Relaxed structures from a DFT study of Si on Ga's site in GaSb (F-43m)

They can include metastable forms and reference structures, such as a clean host or a free molecule. Learned potentials proposed many of the starting structures, and made any amorphous part.

A periodic cell (Ga26Sb27Si, charge +1), relaxed in r2SCAN+rVV10:
54
Lattice="9.157 0 -9.157 0 9.157 -9.157 9.157 9.157 0" pbc="T T T"
Sb 10.671 10.672 -16.796
Sb 13.74 13.742 -16.781
Sb 16.801 16.796 -16.8
Sb 10.685 7.634 -13.718
Sb 7.633 10.681 -13.722
Sb 13.737 10.699 -13.733
Sb 10.693 13.74 -13.732
Sb 16.781 13.741 -13.736
Sb 13.736 16.792 -13.735
Ga 6.104 6.113 -12.207
Ga 9.158 9.159 -12.198
Ga 12.206 12.21 -12.2
Sb 10.678 4.591 -10.68
Sb 7.628 7.635 -10.684
Sb 13.72 7.63 -10.684
Sb 4.589 10.682 -10.675
Sb 10.683 10.684 -10.681
Sb 16.797 10.668 -10.674
Sb 7.631 13.717 -10.684
Sb 13.732 13.743 -10.687
Sb 10.674 16.798 -10.67
Ga 9.155 6.119 -9.158
Si 0.002 9.156 -9.157
Ga 6.114 9.159 -9.154
Ga 12.199 9.157 -9.157
Ga 9.158 12.201 -9.155
Ga 6.1 3.058 -9.132
Ga 3.059 6.103 -9.121
Sb 7.633 4.59 -7.635
Sb 4.594 7.635 -7.627
Sb 10.684 7.631 -7.63
Sb 7.633 10.684 -7.629
Sb 13.724 10.681 -7.635
Sb 10.684 13.719 -7.628
Ga 6.103 0.029 -6.103
Ga 3.058 3.05 -6.1
Ga 9.127 3.062 -6.098
Ga 0.033 6.101 -6.094
Ga 6.101 6.095 -6.101
Ga 12.21 6.114 -6.105
Ga 3.061 9.131 -6.093
Ga 9.156 9.155 -6.113
Ga 6.111 12.211 -6.11
Sb 4.579 4.574 -4.578
Sb 7.631 7.629 -4.592
Sb 10.68 10.681 -4.591
Ga 3.057 0.032 -3.054
Ga 6.098 3.049 -3.055
Ga 0.028 3.058 -3.057
Ga 3.056 6.095 -3.056
Ga 9.13 6.098 -3.057
Ga 6.096 9.125 -3.061
Ga 3.054 3.062 -0.024
Ga 6.1 6.099 -0.033

A periodic cell (Ga26Sb27Si, charge -1), relaxed in r2SCAN+rVV10 with forces of up to 0.22 eV/Å left:
54
Lattice="9.157 0 -9.157 0 9.157 -9.157 9.157 9.157 0" pbc="T T T"
Ga 15.201 15.228 -18.251
Ga 12.11 12.106 -18.234
Sb 10.409 10.469 -17.06
Sb 13.666 13.677 -16.782
Sb 16.733 16.772 -16.736
Ga 12.095 9.273 -15.378
Ga 9.241 12.115 -15.357
Ga 9.17 6.113 -15.229
Ga 6.111 9.204 -15.195
Ga 15.249 12.225 -15.248
Ga 12.229 15.253 -15.244
Sb 13.686 10.693 -13.785
Sb 10.691 13.687 -13.799
Sb 10.704 7.677 -13.741
Sb 7.666 10.738 -13.711
Sb 16.796 13.72 -13.706
Sb 13.759 16.787 -13.707
Ga 9.225 15.237 -12.259
Ga 6.135 6.106 -12.178
Ga 12.227 6.159 -12.189
Ga 3.116 9.203 -12.195
Ga 9.168 9.17 -12.199
Ga 15.256 9.271 -12.218
Ga 12.225 12.228 -12.224
Ga 6.143 12.264 -12.174
Sb 10.731 4.599 -10.655
Sb 7.655 7.643 -10.66
Sb 13.769 7.68 -10.665
Sb 10.702 10.706 -10.675
Sb 13.764 13.722 -10.672
Sb 10.731 16.784 -10.717
Sb 4.607 10.737 -10.648
Sb 16.863 10.677 -10.603
Sb 7.665 13.801 -10.649
Ga 6.134 3.064 -9.102
Ga 3.086 6.114 -9.14
Ga 9.175 6.1 -9.138
Ga 6.118 9.169 -9.145
Ga 12.22 9.174 -9.138
Ga 9.169 12.223 -9.146
Sb 7.658 4.6 -7.581
Sb 10.702 7.641 -7.613
Sb 4.577 7.677 -7.607
Sb 7.642 10.705 -7.613
Sb 13.738 10.702 -7.596
Sb 10.695 13.757 -7.618
Ga 3.076 3.097 -6.078
Ga 6.127 6.16 -6.082
Ga 9.18 9.175 -6.094
Sb 4.603 4.627 -4.553
Sb 10.718 10.702 -4.571
Sb 7.654 7.681 -4.544
Ga 0.052 3.063 -3.02
Si 8.208 8.112 -0.938

A periodic cell (Ga26Sb27Si, charge -3), relaxed in r2SCAN+rVV10 with forces of up to 0.20 eV/Å left:
54
Lattice="9.157 0 -9.157 0 9.157 -9.157 9.157 9.157 0" pbc="T T T"
Ga 15.312 15.34 -18.162
Sb 17.012 17.034 -17.017
Sb 10.397 10.418 -16.895
Sb 13.648 13.69 -16.885
Ga 15.39 18.31 -15.39
Ga 12.151 9.213 -15.28
Ga 15.2 12.269 -15.27
Ga 12.206 15.209 -15.287
Ga 18.202 15.376 -15.33
Ga 9.157 12.136 -15.248
Sb 13.875 16.73 -13.906
Sb 16.757 13.79 -13.763
Sb 10.668 7.628 -13.729
Sb 7.581 10.716 -13.676
Sb 13.736 10.694 -13.731
Sb 10.664 13.718 -13.737
Ga 12.376 18.172 -12.339
Ga 12.188 6.123 -12.164
Ga 9.148 9.17 -12.201
Ga 15.277 9.186 -12.173
Ga 12.218 12.228 -12.189
Ga 9.145 15.254 -12.2
Ga 15.244 15.255 -12.196
Ga 6.07 12.22 -12.116
Ga 18.123 12.215 -12.124
Sb 10.81 16.725 -10.768
Sb 10.624 4.585 -10.676
Sb 7.62 7.635 -10.661
Sb 4.504 10.638 -10.664
Sb 10.678 10.698 -10.655
Sb 13.749 7.631 -10.647
Sb 13.758 13.721 -10.627
Sb 7.61 13.777 -10.629
Sb 16.884 10.499 -10.507
Ga 11.984 2.882 -9.118
Ga 3.077 6.084 -9.1
Ga 9.131 6.099 -9.113
Ga 6.096 9.173 -9.129
Ga 12.232 9.18 -9.124
Ga 9.161 12.248 -9.12
Ga 15.269 12.151 -9.129
Sb 7.617 4.565 -7.579
Sb 10.675 7.646 -7.607
Sb 4.587 7.653 -7.577
Sb 7.623 10.712 -7.585
Sb 13.69 10.743 -7.552
Sb 10.672 13.768 -7.556
Ga 6.073 6.074 -6.07
Ga 9.154 9.165 -6.048
Ga 12.085 12.157 -5.991
Sb 7.6 7.623 -4.565
Sb 4.538 4.566 -4.535
Sb 10.607 10.62 -4.371
Si 1.193 0.892 -1.356

A periodic cell (Ga26Sb27Si, charge -3, net moment 2 μB), relaxed in r2SCAN+rVV10 with forces of up to 0.13 eV/Å left:
54
Lattice="9.157 0 -9.157 0 9.157 -9.157 9.157 9.157 0" pbc="T T T"
Ga 15.196 15.345 -18.125
Sb 10.436 10.353 -17.043
Sb 13.656 13.616 -16.817
Sb 16.47 17.014 -16.513
Ga 9.152 12.006 -15.358
Ga 12.143 9.166 -15.332
Ga 12.169 15.166 -15.293
Ga 15.233 12.195 -15.22
Ga 18.077 15.372 -15.193
Sb 10.65 13.602 -13.814
Sb 10.623 7.664 -13.727
Sb 13.752 10.587 -13.72
Sb 13.718 16.659 -13.725
Sb 7.554 10.79 -13.645
Sb 16.823 13.614 -13.638
Ga 9.358 15.341 -12.269
Ga 12.168 6.149 -12.187
Ga 9.125 9.209 -12.192
Ga 12.254 12.191 -12.235
Ga 15.293 15.166 -12.168
Ga 15.366 9.159 -12.102
Sb 11.003 16.98 -10.994
Sb 10.68 4.513 -10.691
Sb 7.639 7.618 -10.674
Sb 4.682 10.806 -10.739
Sb 10.655 10.76 -10.664
Sb 13.708 7.654 -10.638
Sb 13.845 13.596 -10.637
Sb 7.72 14.066 -10.597
Sb 17.104 10.296 -10.37
Ga 12.303 15.348 -9.367
Ga 9.154 6.031 -9.157
Ga 6.134 9.21 -9.179
Ga 2.957 12.02 -9.154
Ga 15.385 11.969 -9.152
Ga 9.162 12.361 -9.157
Ga 12.18 9.199 -9.137
Si 9.28 17.295 -9.058
Sb 10.542 14.156 -7.767
Sb 4.604 7.663 -7.679
Sb 7.659 10.767 -7.651
Sb 7.624 4.508 -7.629
Sb 10.669 7.611 -7.641
Sb 13.604 10.815 -7.575
Ga 2.888 3.379 -6.261
Ga 6.138 6.145 -6.133
Ga 9.182 9.201 -6.125
Ga 5.812 0.184 -5.862
Sb 10.735 10.819 -4.695
Sb 4.561 4.678 -4.594
Sb 7.687 7.653 -4.594
Ga 3.302 0.212 -3.321
Ga 6.21 3.334 -2.953
Ga 9.146 11.987 -2.932

A periodic cell (Ga26Sb27Si, charge -2, net moment 1 μB), relaxed in r2SCAN+rVV10 with forces of up to 0.24 eV/Å left:
54
Lattice="9.157 0 -9.157 0 9.157 -9.157 9.157 9.157 0" pbc="T T T"
Ga 12.085 12.103 -18.261
Ga 15.189 15.197 -18.212
Sb 10.397 10.454 -17.075
Sb 13.642 13.645 -16.773
Sb 16.748 16.789 -16.763
Ga 12.122 9.312 -15.351
Ga 9.213 12.109 -15.385
Ga 12.218 15.247 -15.254
Ga 9.153 6.134 -15.235
Ga 15.236 12.216 -15.22
Sb 10.701 13.649 -13.825
Sb 10.707 7.689 -13.746
Sb 13.766 10.639 -13.701
Sb 7.637 10.734 -13.74
Sb 16.797 13.731 -13.705
Sb 13.746 16.798 -13.724
Ga 9.262 15.199 -12.278
Ga 9.186 3.045 -12.167
Ga 6.122 6.119 -12.19
Ga 12.24 6.191 -12.18
Ga 9.157 9.186 -12.217
Ga 12.25 12.217 -12.232
Ga 6.142 12.272 -12.173
Ga 15.41 9.274 -12.063
Sb 10.727 4.614 -10.679
Sb 7.646 7.657 -10.668
Sb 4.578 10.732 -10.676
Sb 10.693 10.717 -10.685
Sb 13.765 13.734 -10.671
Sb 7.663 13.815 -10.651
Sb 10.707 16.794 -10.715
Sb 13.791 7.68 -10.629
Sb 17.062 10.648 -10.408
Ga 3.078 6.133 -9.157
Ga 6.099 9.183 -9.154
Ga 6.142 3.041 -9.132
Ga 9.162 6.096 -9.149
Ga 12.206 9.177 -9.142
Ga 9.162 12.234 -9.149
Sb 7.632 4.61 -7.59
Sb 10.686 7.639 -7.626
Sb 4.57 7.688 -7.604
Sb 7.628 10.716 -7.617
Sb 13.711 10.74 -7.614
Sb 10.684 13.784 -7.628
Ga 6.078 0.037 -6.085
Ga 3.067 3.127 -6.086
Ga 6.134 6.186 -6.072
Ga 9.173 9.176 -6.102
Sb 4.601 4.648 -4.552
Sb 10.7 10.738 -4.595
Sb 7.685 7.676 -4.522
Ga 3.074 0.034 -3.074
Si 8.161 7.953 -0.995

A periodic cell (Ga26Sb27Si, net moment 1 μB), relaxed in r2SCAN+rVV10 with forces of up to 0.14 eV/Å left:
54
Lattice="9.157 0 -9.157 0 9.157 -9.157 9.157 9.157 0" pbc="T T T"
Sb 10.631 10.644 -16.827
Sb 13.722 13.721 -16.785
Sb 16.76 16.802 -16.73
Ga 15.259 12.21 -15.257
Ga 12.21 15.254 -15.254
Ga 9.161 6.093 -15.241
Sb 10.68 7.628 -13.72
Sb 7.618 10.682 -13.721
Sb 13.731 10.68 -13.733
Sb 10.677 13.726 -13.737
Sb 16.785 13.725 -13.717
Sb 13.737 16.775 -13.725
Ga 6.105 6.102 -12.201
Ga 9.154 9.16 -12.202
Ga 12.209 12.21 -12.204
Ga 9.163 15.268 -12.198
Sb 10.679 4.59 -10.68
Sb 7.628 7.635 -10.679
Sb 13.728 7.627 -10.673
Sb 4.586 10.683 -10.685
Sb 10.682 10.686 -10.677
Sb 7.632 13.743 -10.674
Sb 13.742 13.731 -10.677
Sb 10.728 16.814 -10.686
Sb 16.812 10.678 -10.644
Ga 9.156 6.117 -9.154
Ga 15.254 6.102 -9.15
Ga 6.108 9.165 -9.154
Ga 12.201 9.156 -9.152
Ga 9.154 12.21 -9.154
Si 9.118 18.237 -9.168
Ga 6.097 3.051 -9.13
Ga 3.062 6.101 -9.145
Sb 7.627 4.594 -7.628
Sb 4.587 7.636 -7.628
Sb 10.687 7.629 -7.619
Sb 7.633 10.688 -7.622
Sb 13.72 10.684 -7.62
Sb 10.678 13.74 -7.63
Ga 6.067 0.007 -6.076
Ga 9.123 3.041 -6.109
Ga 3.046 3.063 -6.106
Ga 6.102 6.11 -6.096
Ga 3.036 9.14 -6.11
Ga 9.157 9.158 -6.103
Sb 4.579 4.579 -4.577
Sb 7.637 7.633 -4.571
Sb 10.688 10.684 -4.583
Ga 3.07 0.006 -3.074
Ga 3.054 6.1 -3.052
Ga 0.019 3.044 -3.047
Ga 6.105 3.06 -3.046
Ga 6.107 9.144 -3.038
Ga 3.034 3.035 -0.023

A periodic cell (Ga63Sb64Si, net moment 1 μB), relaxed in r2SCAN+rVV10:
128
Lattice="-12.2093 0 12.2093 0 12.2093 12.2093 -12.2093 12.2093 0" pbc="T T T"
Ga -3.053 3.041 0.028
Ga -9.161 9.159 0.001
Ga -9.174 12.188 3.036
Ga -0.034 3.041 3.053
Ga -6.112 3.051 3.06
Ga -9.157 6.102 3.053
Ga -3.057 6.108 3.061
Ga -6.1 9.152 3.055
Ga -15.289 12.211 3.084
Sb -4.578 4.575 4.58
Sb -7.63 7.63 4.58
Sb -10.689 10.678 4.583
Sb -13.751 13.735 4.591
Ga -9.15 3.051 6.1
Ga -6.103 6.1 6.105
Ga -3.049 9.149 6.106
Ga -9.156 9.152 6.108
Ga -12.214 12.208 6.107
Ga -6.111 12.206 6.1
Ga -15.268 15.265 6.117
Ga -9.168 15.259 6.102
Ga -12.205 18.301 6.104
Sb -7.629 4.576 7.631
Sb -10.686 7.628 7.632
Sb -4.579 7.629 7.632
Sb -13.741 10.684 7.629
Sb -7.631 10.68 7.637
Sb -16.796 13.734 7.624
Sb -10.689 13.736 7.634
Sb -13.739 16.793 7.633
Ga -21.337 12.211 9.134
Ga -12.185 3.036 9.162
Ga -6.094 3.056 9.152
Ga -15.261 6.104 9.158
Ga -9.151 6.105 9.155
Ga -6.103 9.149 9.161
Ga -0.003 9.147 9.15
Ga -12.211 9.158 9.155
Ga -15.268 12.212 9.151
Ga -9.162 12.206 9.158
Ga -3.05 12.189 9.161
Ga -12.216 15.262 9.157
Ga -6.112 15.259 9.159
Ga -15.259 18.315 9.16
Ga -9.16 18.313 9.155
Sb -10.682 4.583 10.68
Sb -13.734 7.633 10.685
Sb -7.629 7.628 10.689
Sb -16.79 10.685 10.678
Sb -10.685 10.681 10.686
Sb -4.584 10.683 10.692
Sb -19.829 13.735 10.669
Sb -13.739 13.734 10.68
Sb -7.636 13.733 10.686
Sb -16.786 16.794 10.68
Sb -10.684 16.786 10.681
Sb -13.731 19.84 10.688
Ga -9.161 3.036 12.178
Ga -12.209 6.105 12.211
Ga -3.066 9.141 12.206
Ga -15.264 9.158 12.208
Ga -9.155 9.155 12.211
Ga -18.313 12.208 12.206
Ga -12.211 12.21 12.208
Ga -6.111 12.208 12.216
Ga -15.262 15.262 12.204
Ga -9.161 15.261 12.212
Ga -18.319 18.297 12.216
Ga -12.208 18.308 12.211
Ga -6.107 18.308 12.204
Si -12.206 24.374 12.223
Sb -13.742 4.586 13.738
Sb -16.787 7.629 13.732
Sb -10.684 7.633 13.735
Sb -19.836 10.676 13.733
Sb -13.733 10.681 13.734
Sb -7.632 10.682 13.74
Sb -22.923 13.735 13.711
Sb -16.785 13.735 13.73
Sb -10.681 13.732 13.738
Sb -4.586 13.73 13.749
Sb -19.865 16.772 13.733
Sb -13.737 16.787 13.735
Sb -7.631 16.787 13.737
Sb -16.8 19.838 13.742
Sb -10.686 19.842 13.735
Sb -13.783 22.904 13.754
Ga -9.163 6.096 15.257
Ga -12.208 9.155 15.264
Ga -15.26 12.206 15.257
Ga -9.153 12.209 15.267
Ga -18.318 15.258 15.251
Ga -12.207 15.26 15.259
Ga -15.265 18.311 15.259
Ga -18.321 21.36 15.266
Ga -12.211 21.367 15.26
Sb -13.73 7.629 16.79
Sb -16.782 10.682 16.789
Sb -10.679 10.682 16.788
Sb -19.859 13.739 16.771
Sb -13.732 13.733 16.784
Sb -7.624 13.729 16.796
Sb -22.898 16.775 16.768
Sb -16.794 16.789 16.786
Sb -10.682 16.787 16.789
Sb -19.849 19.833 16.781
Sb -13.742 19.846 16.785
Sb -16.802 22.885 16.789
Ga -12.204 12.208 18.31
Ga -15.261 15.258 18.307
Ga -18.317 18.316 18.312
Ga -12.215 18.306 18.314
Ga -21.363 21.36 18.31
Ga -15.269 21.367 18.312
Ga -18.313 24.399 18.318
Sb -13.73 10.682 19.835
Sb -16.784 13.741 19.845
Sb -10.672 13.73 19.835
Sb -19.843 16.789 19.835
Sb -22.888 19.842 19.833
Sb -16.789 19.841 19.84
Sb -19.842 22.886 19.83
Sb -13.739 16.772 19.855
Ga -18.317 21.368 21.36
Sb -13.715 13.714 22.921
Sb -16.775 16.776 22.89
Sb -19.845 19.849 22.887
Sb -22.878 22.909 22.856

A periodic cell (Ga63Sb64Si, charge +1), relaxed in r2SCAN+rVV10:
128
Lattice="-12.2093 0 12.2093 0 12.2093 12.2093 -12.2093 12.2093 0" pbc="T T T"
Si 0 0.002 0.002
Ga -3.058 3.057 0.027
Ga -6.104 6.103 0.005
Ga -9.152 9.152 0.028
Ga -3.057 0.025 3.058
Ga -6.11 3.058 3.059
Ga -0.028 3.058 3.059
Ga -9.15 6.099 3.06
Ga -3.06 6.109 3.059
Ga -6.1 9.15 3.06
Ga -12.181 9.152 3.058
Ga -9.152 12.18 3.059
Sb -4.58 4.579 4.58
Sb -7.63 7.628 4.58
Sb -10.681 10.68 4.592
Sb -13.738 13.736 4.589
Ga -6.105 0.005 6.105
Ga -9.152 3.058 6.101
Ga -3.059 3.058 6.11
Ga -12.205 6.103 6.106
Ga -6.105 6.104 6.105
Ga -0.005 6.103 6.104
Ga -9.15 9.149 6.111
Ga -3.06 9.149 6.1
Ga -15.259 9.159 6.108
Ga -12.21 12.21 6.112
Ga -6.105 12.206 6.105
Ga -9.159 15.259 6.109
Sb -7.63 4.578 7.63
Sb -10.685 7.631 7.632
Sb -4.58 7.629 7.63
Sb -13.734 10.684 7.633
Sb -7.631 10.685 7.631
Sb -16.787 13.734 7.632
Sb -10.684 13.734 7.633
Sb -13.734 16.786 7.631
Ga -9.153 0.025 9.153
Ga -12.183 3.057 9.153
Ga -6.101 3.058 9.152
Ga -15.26 6.109 9.159
Ga -9.151 6.109 9.151
Ga -3.06 6.099 9.15
Ga -6.111 9.149 9.15
Ga -18.311 9.159 9.16
Ga -12.209 9.159 9.159
Ga -0.028 9.151 9.152
Ga -15.26 12.21 9.159
Ga -9.159 12.208 9.159
Ga -3.058 12.18 9.152
Ga -12.211 15.26 9.159
Ga -6.109 15.259 9.159
Ga -9.16 18.312 9.16
Sb -10.681 4.588 10.681
Sb -13.734 7.632 10.684
Sb -7.632 7.631 10.685
Sb -16.786 10.684 10.684
Sb -10.684 10.683 10.684
Sb -4.591 10.68 10.681
Sb -19.831 13.736 10.681
Sb -13.735 13.734 10.684
Sb -7.633 13.734 10.684
Sb -16.787 16.787 10.685
Sb -10.683 16.785 10.683
Sb -13.737 19.828 10.681
Ga -9.153 3.057 12.184
Ga -12.21 6.11 12.21
Ga -6.106 6.104 12.206
Ga -15.261 9.159 12.211
Ga -9.159 9.158 12.209
Ga -3.058 9.151 12.182
Ga -18.308 12.21 12.21
Ga -12.21 12.209 12.21
Ga -6.112 12.21 12.21
Ga -15.261 15.26 12.209
Ga -9.159 15.26 12.211
Ga -12.21 18.306 12.21
Sb -13.738 4.588 13.738
Sb -16.787 7.631 13.734
Sb -10.685 7.632 13.734
Sb -19.828 10.68 13.738
Sb -13.735 10.683 13.735
Sb -7.633 10.684 13.734
Sb -22.904 13.724 13.726
Sb -16.786 13.734 13.735
Sb -10.684 13.734 13.735
Sb -4.588 13.736 13.738
Sb -19.845 16.782 13.741
Sb -13.735 16.785 13.735
Sb -7.631 16.786 13.734
Sb -16.785 19.843 13.738
Sb -10.681 19.828 13.737
Sb -13.723 22.904 13.723
Ga -9.159 6.109 15.26
Ga -12.211 9.159 15.26
Ga -6.108 9.159 15.259
Ga -15.261 12.208 15.261
Ga -9.159 12.21 15.26
Ga -18.311 15.259 15.26
Ga -12.209 15.26 15.261
Ga -15.26 18.312 15.26
Sb -13.734 7.631 16.787
Sb -16.787 10.685 16.788
Sb -10.684 10.683 16.786
Sb -19.845 13.738 16.783
Sb -13.735 13.734 16.786
Sb -7.632 13.734 16.787
Sb -22.887 16.783 16.783
Sb -16.788 16.788 16.788
Sb -10.685 16.786 16.787
Sb -19.839 19.839 16.788
Sb -13.738 19.843 16.785
Sb -16.784 22.887 16.784
Ga -9.16 9.159 18.311
Ga -12.21 12.21 18.308
Ga -15.261 15.259 18.311
Ga -18.314 18.314 18.314
Sb -13.737 10.68 19.828
Sb -16.783 13.738 19.845
Sb -10.681 13.736 19.831
Sb -19.84 16.788 19.84
Sb -13.74 16.782 19.845
Sb -22.89 19.843 19.843
Sb -16.789 19.839 19.839
Sb -19.843 22.887 19.844
Sb -13.724 13.723 22.905
Sb -16.783 16.783 22.887
Sb -19.843 19.843 22.89
Sb -22.906 22.904 22.906

A periodic cell (Ga26Sb27Si, charge +1), relaxed in HSE06:
54
Lattice="9.157 0 -9.157 0 9.157 -9.157 9.157 9.157 0" pbc="T T T"
Sb 10.671 10.672 -16.796
Sb 13.74 13.742 -16.781
Sb 16.801 16.796 -16.8
Sb 10.685 7.634 -13.718
Sb 7.633 10.681 -13.722
Sb 13.737 10.699 -13.733
Sb 10.693 13.74 -13.732
Sb 16.781 13.741 -13.736
Sb 13.736 16.792 -13.735
Ga 6.104 6.113 -12.207
Ga 9.158 9.159 -12.198
Ga 12.206 12.21 -12.2
Sb 10.678 4.591 -10.68
Sb 7.628 7.635 -10.684
Sb 13.72 7.63 -10.684
Sb 4.589 10.682 -10.675
Sb 10.683 10.684 -10.681
Sb 16.797 10.668 -10.674
Sb 7.631 13.717 -10.684
Sb 13.732 13.743 -10.687
Sb 10.674 16.798 -10.67
Ga 9.155 6.119 -9.158
Si 0.002 9.156 -9.157
Ga 6.114 9.159 -9.154
Ga 12.199 9.157 -9.157
Ga 9.158 12.201 -9.155
Ga 6.1 3.058 -9.132
Ga 3.059 6.103 -9.121
Sb 7.633 4.59 -7.635
Sb 4.594 7.635 -7.627
Sb 10.684 7.631 -7.63
Sb 7.633 10.684 -7.629
Sb 13.724 10.681 -7.635
Sb 10.684 13.719 -7.628
Ga 6.103 0.029 -6.103
Ga 3.058 3.05 -6.1
Ga 9.127 3.062 -6.098
Ga 0.033 6.101 -6.094
Ga 6.101 6.095 -6.101
Ga 12.21 6.114 -6.105
Ga 3.061 9.131 -6.093
Ga 9.156 9.155 -6.113
Ga 6.111 12.211 -6.11
Sb 4.579 4.574 -4.578
Sb 7.631 7.629 -4.592
Sb 10.68 10.681 -4.591
Ga 3.057 0.032 -3.054
Ga 6.098 3.049 -3.055
Ga 0.028 3.058 -3.057
Ga 3.056 6.095 -3.056
Ga 9.13 6.098 -3.057
Ga 6.096 9.125 -3.061
Ga 3.054 3.062 -0.024
Ga 6.1 6.099 -0.033

A periodic cell (Ga26Sb27Si, net moment 1 μB), relaxed in HSE06:
54
Lattice="9.157 0 -9.157 0 9.157 -9.157 9.157 9.157 0" pbc="T T T"
Ga 15.263 15.266 -18.289
Sb 10.617 10.635 -16.841
Sb 13.718 13.72 -16.786
Sb 16.743 16.828 -16.718
Ga 15.259 12.208 -15.257
Ga 12.209 15.252 -15.253
Ga 18.302 15.259 -15.25
Sb 10.674 7.627 -13.728
Sb 7.615 10.683 -13.727
Sb 13.727 10.68 -13.734
Sb 10.675 13.725 -13.739
Sb 16.785 13.726 -13.719
Sb 13.734 16.769 -13.726
Ga 6.105 6.101 -12.202
Ga 12.213 6.106 -12.204
Ga 3.086 9.155 -12.241
Ga 9.151 9.161 -12.204
Ga 6.11 12.219 -12.198
Ga 12.207 12.21 -12.203
Ga 9.176 15.272 -12.193
Sb 10.68 4.586 -10.68
Sb 7.628 7.634 -10.679
Sb 13.737 7.631 -10.667
Sb 4.581 10.685 -10.691
Sb 10.68 10.686 -10.677
Sb 13.742 13.73 -10.679
Sb 7.633 13.755 -10.673
Sb 10.747 16.831 -10.709
Sb 16.817 10.676 -10.635
Ga 3.057 6.104 -9.159
Ga 9.156 6.111 -9.151
Ga 6.103 9.162 -9.155
Ga 9.155 12.213 -9.152
Si 9.121 18.217 -9.178
Ga 6.099 3.049 -9.132
Ga 12.205 9.158 -9.148
Sb 7.627 4.589 -7.625
Sb 4.581 7.63 -7.63
Sb 10.684 7.631 -7.62
Sb 7.631 10.686 -7.626
Sb 13.728 10.684 -7.617
Sb 10.678 13.75 -7.628
Ga 9.131 3.034 -6.11
Ga 3.044 3.059 -6.105
Ga 6.105 6.109 -6.093
Ga 3.033 9.141 -6.116
Ga 9.159 9.159 -6.098
Ga 15.217 9.156 -6.062
Sb 4.576 4.58 -4.575
Sb 7.64 7.632 -4.567
Sb 10.691 10.684 -4.575
Ga 0.014 3.041 -3.043
Ga 6.113 9.149 -3.035
Ga 3.035 3.028 -0.018

A periodic cell (Ga26Sb27Si, charge -1), relaxed in HSE06:
54
Lattice="9.157 0 -9.157 0 9.157 -9.157 9.157 9.157 0" pbc="T T T"
Ga 12.104 12.1 -18.215
Ga 15.215 15.235 -18.247
Sb 10.397 10.45 -17.072
Sb 13.671 13.682 -16.785
Sb 16.749 16.789 -16.744
Ga 12.089 9.286 -15.383
Ga 9.259 12.106 -15.364
Ga 9.169 6.119 -15.233
Ga 6.115 9.201 -15.2
Ga 15.249 12.226 -15.247
Ga 12.229 15.252 -15.243
Sb 13.688 10.69 -13.783
Sb 10.687 13.69 -13.795
Sb 10.711 7.679 -13.746
Sb 7.668 10.741 -13.72
Sb 16.803 13.722 -13.707
Sb 13.76 16.79 -13.707
Ga 6.135 6.104 -12.178
Ga 12.225 6.156 -12.187
Ga 3.111 9.2 -12.193
Ga 9.167 9.17 -12.206
Ga 15.256 9.266 -12.215
Ga 12.225 12.228 -12.222
Ga 6.139 12.254 -12.175
Ga 9.227 15.243 -12.248
Sb 10.734 4.591 -10.65
Sb 7.655 7.646 -10.66
Sb 13.779 7.674 -10.664
Sb 10.698 10.706 -10.677
Sb 13.763 13.724 -10.666
Sb 7.658 13.802 -10.656
Sb 10.724 16.797 -10.707
Sb 4.596 10.74 -10.646
Sb 16.858 10.673 -10.607
Ga 9.163 12.226 -9.152
Ga 6.139 3.061 -9.105
Ga 3.082 6.119 -9.141
Ga 9.174 6.098 -9.14
Ga 6.11 9.169 -9.146
Ga 12.22 9.17 -9.145
Sb 7.663 4.592 -7.578
Sb 10.701 7.639 -7.614
Sb 4.57 7.68 -7.601
Sb 7.639 10.705 -7.616
Sb 13.74 10.699 -7.601
Sb 10.694 13.756 -7.619
Ga 3.075 3.092 -6.08
Ga 6.129 6.157 -6.085
Ga 9.173 9.17 -6.094
Sb 4.603 4.624 -4.553
Sb 10.713 10.699 -4.57
Sb 7.653 7.676 -4.534
Ga 0.049 3.058 -3.014
Si 8.228 8.145 -0.92

A periodic cell (Ga26Sb27Si, charge -3), relaxed in HSE06:
54
Lattice="9.157 0 -9.157 0 9.157 -9.157 9.157 9.157 0" pbc="T T T"
Ga 15.316 15.342 -18.156
Sb 17.009 17.043 -17.032
Sb 10.394 10.43 -16.908
Sb 13.652 13.687 -16.886
Ga 15.391 18.293 -15.387
Ga 12.139 9.222 -15.291
Ga 9.168 12.131 -15.253
Ga 15.201 12.26 -15.267
Ga 12.206 15.207 -15.286
Ga 18.193 15.386 -15.341
Sb 13.862 16.735 -13.892
Sb 16.763 13.789 -13.768
Sb 10.669 7.626 -13.735
Sb 7.587 10.714 -13.689
Sb 13.736 10.677 -13.727
Sb 10.655 13.721 -13.733
Ga 12.361 18.176 -12.326
Ga 12.186 6.122 -12.158
Ga 9.149 9.17 -12.206
Ga 15.296 9.196 -12.159
Ga 12.218 12.227 -12.193
Ga 9.147 15.263 -12.193
Ga 15.246 15.254 -12.195
Ga 6.079 12.215 -12.124
Ga 18.119 12.207 -12.13
Sb 10.625 4.565 -10.676
Sb 7.623 7.637 -10.657
Sb 4.508 10.645 -10.67
Sb 10.676 10.699 -10.653
Sb 10.789 16.745 -10.749
Sb 13.759 7.635 -10.646
Sb 13.752 13.724 -10.623
Sb 7.606 13.78 -10.63
Sb 16.897 10.507 -10.493
Ga 11.991 2.872 -9.12
Ga 3.067 6.092 -9.103
Ga 9.137 6.092 -9.114
Ga 6.088 9.173 -9.129
Ga 12.235 9.179 -9.123
Ga 15.272 12.148 -9.135
Ga 9.159 12.252 -9.118
Sb 7.621 4.559 -7.58
Sb 10.673 7.648 -7.605
Sb 4.581 7.654 -7.572
Sb 7.626 10.706 -7.587
Sb 13.705 10.736 -7.557
Sb 10.671 13.772 -7.554
Ga 6.074 6.068 -6.07
Ga 9.156 9.168 -6.04
Ga 12.095 12.151 -6.005
Sb 7.596 7.624 -4.563
Sb 4.535 4.564 -4.532
Sb 10.613 10.631 -4.375
Si 1.174 0.888 -1.353
